Relaxed structures: Na2TiF6

One point defect at a time was put into Na2TiF6: Na vacancy; Ti-on-Na antisite. The perfect cell has 27 atoms. Its lattice was held, and the atoms relaxed.

Na2TiF6 (P-31m), relaxed in r2SCAN+D3(BJ):
{"group": "P-31m", "cell": {"a": 5.32, "c": 4.604}, "sites": [["F", "6k", 0, 0.2894, 0.2674], ["Na", "2c", "1/3", "2/3", 0], ["Ti", "1b", 0, 0, 0.5]]}

A neutral Na vacancy in Na2TiF6 (P-31m), 27-atom cell, spin-polarized, relaxed in r2SCAN:
{"group": "R32", "cell": {"a": 9.271, "c": 13.857}, "sites": [["F", "18f", 0.0715, 0.5365, 0.4017], ["F", "18f", 0.079, 0.8268, 0.4104], ["F", "18f", 0.0882, 0.8769, 0.0861], ["Na", "6c", 0, 0, 0.1996], ["Na", "9e", 0, 0.3024, 0.5], ["Ti", "9d", 0, 0.7013, 0]]}

A neutral Na vacancy in Na2TiF6 (P-31m), 27-atom cell, spin-polarized, relaxed in PBEsol:
{"group": "R32", "cell": {"a": 9.363, "c": 13.871}, "sites": [["F", "18f", 0.0709, 0.5378, 0.4013], ["F", "18f", 0.0788, 0.8254, 0.4101], ["F", "18f", 0.0873, 0.8746, 0.086], ["Na", "6c", 0, 0, 0.2], ["Na", "9e", 0, 0.3018, 0.5], ["Ti", "9d", 0, 0.7006, 0]]}

A neutral Na vacancy in Na2TiF6 (P-31m), 27-atom cell, spin-polarized, relaxed in r2SCAN+D3(BJ):
{"group": "R32", "cell": {"a": 9.214, "c": 13.813}, "sites": [["F", "18f", 0.0714, 0.5355, 0.4019], ["F", "18f", 0.0783, 0.8277, 0.4104], ["F", "18f", 0.0884, 0.8782, 0.0864], ["Na", "6c", 0, 0, 0.2004], ["Na", "9e", 0, 0.3014, 0.5], ["Ti", "9d", 0, 0.7019, 0]]}

A neutral Ti-on-Na antisite in Na2TiF6 (P-31m), 27-atom cell, spin-polarized, relaxed in r2SCAN (doubtful):
{"group": "R32", "cell": {"a": 9.271, "c": 13.857}, "sites": [["F", "18f", 0.0715, 0.8491, 0.751], ["F", "18f", 0.0863, 0.5588, 0.7406], ["F", "18f", 0.0909, 0.8853, 0.4177], ["Na", "6c", 0, 0, 0.1503], ["Na", "9e", 0, 0.3476, 0.5], ["Ti", "3b", 0, 0, 0.5], ["Ti", "9d", 0, 0.6613, 0]]}

A neutral Ti-on-Na antisite in Na2TiF6 (P-31m), 27-atom cell, spin-polarized, relaxed in PBEsol:
{"group": "R32", "cell": {"a": 9.363, "c": 13.871}, "sites": [["F", "18f", 0.0709, 0.8471, 0.7511], ["F", "18f", 0.085, 0.5604, 0.7398], ["F", "18f", 0.0869, 0.8822, 0.4175], ["Na", "6c", 0, 0, 0.1501], ["Na", "9e", 0, 0.3459, 0.5], ["Ti", "3b", 0, 0, 0.5], ["Ti", "9d", 0, 0.6606, 0]]}

A neutral Ti-on-Na antisite in Na2TiF6 (P-31m), 27-atom cell, spin-polarized, relaxed in r2SCAN+D3(BJ):
{"group": "R32", "cell": {"a": 9.214, "c": 13.813}, "sites": [["F", "18f", 0.072, 0.8503, 0.751], ["F", "18f", 0.0865, 0.5581, 0.7406], ["F", "18f", 0.0923, 0.8857, 0.4176], ["Na", "6c", 0, 0, 0.1501], ["Na", "9e", 0, 0.348, 0.5], ["Ti", "3b", 0, 0, 0.5], ["Ti", "9d", 0, 0.6611, 0]]}
